Relaxed structures: CuCrS2

In CuCrS2, every Cr atom was replaced by Ti, Mn or Co. Each began in the structure of CuCrS2, and the atoms and the lattice relaxed within its symmetry.

CuTiS2 (R-3m), unstable to distortion according to a learned potential, relaxed in PBEsol (VASP):
{"group": "R-3m", "cell": {"a": 3.335, "c": 21.547}, "sites": [["Cu", "3b", 0, 0, 0.5], ["S", "6c", 0, 0, 0.4009], ["Ti", "3a", 0, 0, 0]]}

CuMnS2 (R-3m), spin-polarized, unstable to distortion according to a learned potential, relaxed in PBEsol (VASP):
{"group": "R-3m", "cell": {"a": 3.248, "c": 20.592}, "sites": [["Cu", "3a", 0, 0, 0], ["Mn", "3b", 0, 0, 0.5], ["S", "6c", 0, 0, 0.1038]]}

CuTiS2 (R-3m), held on the lattice of CuCrS2, relaxed in PBEsol (VASP):
{"group": "R-3m", "cell": {"a": 3.467, "c": 20.287}, "sites": [["Cu", "3a", 0, 0, 0], ["S", "6c", 0, 0, 0.1011], ["Ti", "3b", 0, 0, 0.5]]}
